Monoclinic AgCuGeSe3 from first principles

The starting structure is that of Cu2GeSe3 (Imm2), with half of the Cu replaced by Ag in one ordered arrangement.

How was it computed?
PBE: plane-wave DFT (VASP), gave the structure
MACE-MPA-0: machine-learned potential, relaxed for itself

Computing times, on virtual CPUs of a shared server
Method | k-points | One run
PBE (VASP) | 10×10×7 | 4.3 min on 4 CPUs
MACE-MPA-0 | n/a | under 1 s on 1 CPU
One run is the wall time to compute the 6-atom cell from scratch, at fixed geometry with those k-points, plus any analysis of its bands, orbitals and charges, which differs between methods.

The density of states is a broadened average over interpolated bands, and can be 20% or more from the value at the Fermi level itself.

Where are the atoms?
The crystal is monoclinic (Cm). Its primitive cell in extended XYZ format, in Å:
6
Lattice="6.7578 -2.0546 -0.0587 6.7578 2.0546 -0.0587 -2.5094 0 5.292" pbc="T T T"
Cu 1.128 0 2.292
Ge 4.923 0 3.819
Se 3.522 0 1.884
Se 7.286 0 3.314
Se 0.181 0 0.015
Ag 11.072 0 0.353

What does the calculation predict?
Property | PBE | MACE-MPA-0
Formation energy (eV/atom) | −0.219 | −0.228
Volume per atom (Å³) | 24.39 | 24.28
Bulk modulus (GPa) | n/a | 49
Density of states at E_F (states/eV per atom) | 0.16 | n/a

It has no band gap in PBE, and the states at the Fermi level are mainly Se p and Cu d.

What is known of its stability?
At 0 K, MACE-MPA-0 finds no imaginary vibration in a supercell of 48 atoms.